Relaxed structures: Mg3Sb2

Biaxial strain was applied to Mg3Sb2 in the (0001) plane. Positive strain is tensile. The atoms and the rest of the lattice relaxed, so that the only stress is the imposed one.

Mg3Sb2 (P-3m1), relaxed in LDA (VASP):
{"group": "P-3m1", "cell": {"a": 4.512, "c": 7.13}, "sites": [["Mg", "1a", 0, 0, 0], ["Mg", "2d", "1/3", "2/3", 0.3678], ["Sb", "2d", "1/3", "2/3", 0.7759]]}

Mg3Sb2 (P-3m1), -0.75% biaxial strain in the (0001) plane, relaxed in r2SCAN (our DFT code):
{"group": "P-3m1", "cell": {"a": 4.533, "c": 7.271}, "sites": [["Mg", "1a", 0, 0, 0], ["Mg", "2d", "1/3", "2/3", 0.3675], ["Sb", "2d", "1/3", "2/3", 0.7716]]}

Mg3Sb2 (P-3m1), -0.75% biaxial strain in the (0001) plane, relaxed in PBEsol (our DFT code):
{"group": "P-3m1", "cell": {"a": 4.518, "c": 7.207}, "sites": [["Mg", "1a", 0, 0, 0], ["Mg", "2d", "1/3", "2/3", 0.3686], ["Sb", "2d", "1/3", "2/3", 0.7761]]}

Mg3Sb2 (P-3m1), -2.25% biaxial strain in the (0001) plane, relaxed in r2SCAN (our DFT code):
{"group": "P-3m1", "cell": {"a": 4.465, "c": 7.325}, "sites": [["Mg", "1a", 0, 0, 0], ["Mg", "2d", "1/3", "2/3", 0.3698], ["Sb", "2d", "1/3", "2/3", 0.7724]]}

Mg3Sb2 (P-3m1), -2.25% biaxial strain in the (0001) plane, relaxed in PBEsol (our DFT code):
{"group": "P-3m1", "cell": {"a": 4.45, "c": 7.268}, "sites": [["Mg", "1a", 0, 0, 0], ["Mg", "2d", "1/3", "2/3", 0.3711], ["Sb", "2d", "1/3", "2/3", 0.7767]]}

Mg3Sb2 (P-3m1), -2.25% biaxial strain in the (0001) plane, relaxed in LDA (VASP):
{"group": "P-3m1", "cell": {"a": 4.411, "c": 7.22}, "sites": [["Mg", "1a", 0, 0, 0], ["Mg", "2d", "1/3", "2/3", 0.3716], ["Sb", "2d", "1/3", "2/3", 0.7768]]}

Mg3Sb2 (P-3m1), -2.25% biaxial strain in the (0001) plane, other dimensions held, relaxed in r2SCAN (our DFT code):
{"group": "P-3m1", "cell": {"a": 4.465, "c": 7.244}, "sites": [["Mg", "1a", 0, 0, 0], ["Mg", "2d", "1/3", "2/3", 0.3692], ["Sb", "2d", "1/3", "2/3", 0.7731]]}

Mg3Sb2 (P-3m1), -2.25% biaxial strain in the (0001) plane, other dimensions held, relaxed in PBEsol (our DFT code):
{"group": "P-3m1", "cell": {"a": 4.45, "c": 7.176}, "sites": [["Mg", "1a", 0, 0, 0], ["Mg", "2d", "1/3", "2/3", 0.3703], ["Sb", "2d", "1/3", "2/3", 0.7776]]}
